Relaxed structures: C7H4Br2O

In C7H4Br2O, every O atom was replaced by S, Se or Te. Each began in the structure of C7H4Br2O, and the atoms and the lattice relaxed within its symmetry.

C7H4Br2O (P21/m), relaxed in r2SCAN+D3(BJ):
{"group": "P2_1/m", "cell": {"a": 3.985, "b": 14.764, "c": 6.049, "beta": 93.98}, "sites": [["Br", "4f", 0.1209, 0.063, 0.7854], ["C", "2e", 0.1209, 0.25, 0.7055], ["C", "4f", 0.236, 0.1648, 0.6129], ["C", "4f", 0.398, 0.1452, 0.4272], ["C", "4f", 0.4797, 0.7037, 0.7323], ["H", "4f", 0.3649, 0.6714, 0.869], ["H", "4f", 0.4389, 0.0738, 0.3968], ["O", "2e", 0.0623, 0.75, 0.139]]}

C7H4Br2O (P21/m), relaxed in r2SCAN+rVV10:
{"group": "P2_1/m", "cell": {"a": 3.966, "b": 14.702, "c": 6.01, "beta": 94.66}, "sites": [["Br", "4f", 0.123, 0.0624, 0.7865], ["C", "2e", 0.1218, 0.25, 0.7056], ["C", "4f", 0.2378, 0.1646, 0.6133], ["C", "4f", 0.3999, 0.1447, 0.4274], ["C", "4f", 0.4776, 0.7035, 0.7326], ["H", "4f", 0.3623, 0.6709, 0.8695], ["H", "4f", 0.4411, 0.073, 0.3971], ["O", "2e", 0.0627, 0.75, 0.1392]]}

C7H4Br2O (P21/m), relaxed in HSE06+D3(BJ):
{"group": "P2_1/m", "cell": {"a": 3.997, "b": 14.721, "c": 6.123, "beta": 92.6}, "sites": [["Br", "4f", 0.1199, 0.063, 0.7819], ["C", "2e", 0.1224, 0.25, 0.7044], ["C", "4f", 0.2353, 0.1644, 0.6115], ["C", "4f", 0.3969, 0.1451, 0.4266], ["C", "4f", 0.4799, 0.7039, 0.7327], ["H", "4f", 0.3652, 0.6714, 0.8692], ["H", "4f", 0.4378, 0.0737, 0.3955], ["O", "2e", 0.0575, 0.75, 0.1394]]}

C7H4Br2S (P21/m), relaxed in rVV10:
{"group": "P2_1/m", "cell": {"a": 4.0, "b": 13.979, "c": 6.947, "beta": 95.94}, "sites": [["Br", "4f", 0.149, 0.0461, 0.7957], ["C", "2e", 0.1347, 0.25, 0.7372], ["C", "4f", 0.2279, 0.1603, 0.6502], ["C", "4f", 0.3602, 0.1397, 0.4788], ["C", "4f", 0.4573, 0.2007, 0.3329], ["H", "4f", 0.3916, 0.064, 0.4487], ["H", "4f", 0.4543, 0.6649, 0.7919], ["S", "2e", 0.0692, 0.75, 0.0624]]}

C7H4Br2S (P21/m), relaxed in r2SCAN+rVV10:
{"group": "P2_1/m", "cell": {"a": 3.979, "b": 13.979, "c": 6.944, "beta": 96.07}, "sites": [["Br", "4f", 0.1498, 0.0483, 0.7913], ["C", "2e", 0.1328, 0.25, 0.7343], ["C", "4f", 0.2278, 0.1609, 0.648], ["C", "4f", 0.3611, 0.1405, 0.4779], ["C", "4f", 0.4559, 0.201, 0.3321], ["H", "4f", 0.3942, 0.0652, 0.449], ["H", "4f", 0.4579, 0.6653, 0.7925], ["S", "2e", 0.0713, 0.75, 0.0678]]}

C7H4Br2S (P21/m), relaxed in HSE06+D3(BJ):
{"group": "P2_1/m", "cell": {"a": 4.017, "b": 14.009, "c": 6.951, "beta": 95.24}, "sites": [["Br", "4f", 0.1507, 0.0496, 0.7906], ["C", "2e", 0.134, 0.25, 0.7333], ["C", "4f", 0.2272, 0.1609, 0.6471], ["C", "4f", 0.3585, 0.141, 0.4767], ["C", "4f", 0.453, 0.2014, 0.3307], ["H", "4f", 0.391, 0.0659, 0.4472], ["H", "4f", 0.4612, 0.666, 0.7941], ["S", "2e", 0.0681, 0.75, 0.0689]]}

C7H4Br2Se (P21/m), relaxed in rVV10:
{"group": "P2_1/m", "cell": {"a": 4.016, "b": 13.698, "c": 7.257, "beta": 96.1}, "sites": [["Br", "4f", 0.14, 0.0405, 0.7957], ["C", "2e", 0.145, 0.25, 0.7484], ["C", "4f", 0.2245, 0.1587, 0.6625], ["C", "4f", 0.353, 0.1377, 0.4969], ["C", "4f", 0.4559, 0.1996, 0.3589], ["H", "4f", 0.3758, 0.0604, 0.4662], ["H", "4f", 0.4542, 0.6628, 0.7597], ["Se", "2e", 0.0517, 0.75, 0.0312]]}

C7H4Br2Se (P21/m), relaxed in r2SCAN+rVV10:
{"group": "P2_1/m", "cell": {"a": 4.002, "b": 13.751, "c": 7.206, "beta": 96.01}, "sites": [["Br", "4f", 0.1439, 0.0437, 0.7912], ["C", "2e", 0.1409, 0.25, 0.7429], ["C", "4f", 0.2252, 0.1596, 0.6579], ["C", "4f", 0.3551, 0.1389, 0.4925], ["C", "4f", 0.4533, 0.2001, 0.353], ["H", "4f", 0.3818, 0.0623, 0.4631], ["H", "4f", 0.4602, 0.6637, 0.7667], ["Se", "2e", 0.0619, 0.75, 0.0413]]}

C7H4Br2Se (P21/m), relaxed in HSE06+D3(BJ):
{"group": "P2_1/m", "cell": {"a": 4.044, "b": 13.759, "c": 7.185, "beta": 95.5}, "sites": [["Br", "4f", 0.1462, 0.0448, 0.7909], ["C", "2e", 0.1418, 0.25, 0.7417], ["C", "4f", 0.2252, 0.1595, 0.6568], ["C", "4f", 0.3529, 0.1392, 0.4909], ["C", "4f", 0.4501, 0.2005, 0.3507], ["H", "4f", 0.3794, 0.0628, 0.461], ["H", "4f", 0.4643, 0.6641, 0.7695], ["Se", "2e", 0.0606, 0.75, 0.0435]]}
